Crystal record: Sn3Si4C3Ge4 (R3m)

The starting structure is that of SiGe (F-43m), with 3/7 of the Ge replaced by C and 3/7 of the Si replaced by Sn in one ordered arrangement.

Our DFT code relaxed the cell in r2SCAN+rVV10, with our DFT code's soft PAW datasets, plane waves to 500 eV, Gaussian smearing of 0.1 eV. A copy was also relaxed with rVV10 (our DFT code).

Computing times, on virtual CPUs of a shared Intel Xeon (Granite Rapids) server
Method | k-points | One run
r2SCAN+rVV10 (our DFT code) | 12×12×12 | 4.6 min on 16 CPUs
r2SCAN+rVV10 (VASP) | 12×12×12 | not given
rVV10 (our DFT code) | 12×12×12 | 3.1 min on 8 CPUs
r2SCAN (our DFT code) | 12×12×12 | 3.4 min on 4 CPUs
One run is the wall time to compute the 14-atom cell from scratch, at fixed geometry with those k-points, plus any analysis of its bands, orbitals and charges, which differs between methods.

A machine-learned potential finds that this structure, once disturbed, distorts and gains at least 62 meV per atom. The density of states is a broadened average over interpolated bands, and can be 20% or more from the value at the Fermi level itself. The formation energy's elemental references include diamond-cubic C.

The crystal is trigonal (R3m). Its primitive cell in POSCAR format:
Sn3Si4C3Ge4
1.0
-3.2939 0 0
1.6469 -2.8526 0
1.6469 0.9509 27.214
C Si Ge Sn
3 4 4 3
Direct
0.6459 0.323 0.9689
0.3389 0.1694 0.5083
0.9465 0.4732 0.4197
0.9932 0.9966 0.9898
0.5992 0.2996 0.8989
0.2933 0.1466 0.4399
0.4176 0.7088 0.1264
0.2317 0.6159 0.8476
0.7601 0.8801 0.6402
0.477 0.7385 0.2155
0.0516 0.0258 0.0774
0.1596 0.5798 0.7394
0.694 0.847 0.541
0.8915 0.4457 0.3372

Property | Method and value
Formation energy (eV/atom) | r2SCAN+rVV10 gives 0.413, rVV10 gives 0.384
Volume per atom (Å³) | r2SCAN+rVV10 gives 18.26, rVV10 gives 19.22
Density of states within 0.4 eV of E_F (states/eV per atom) | r2SCAN+rVV10 gives 0.25, rVV10 gives 0.28

It has no band gap in r2SCAN+rVV10.

In r2SCAN+rVV10 it is unstable against its elements.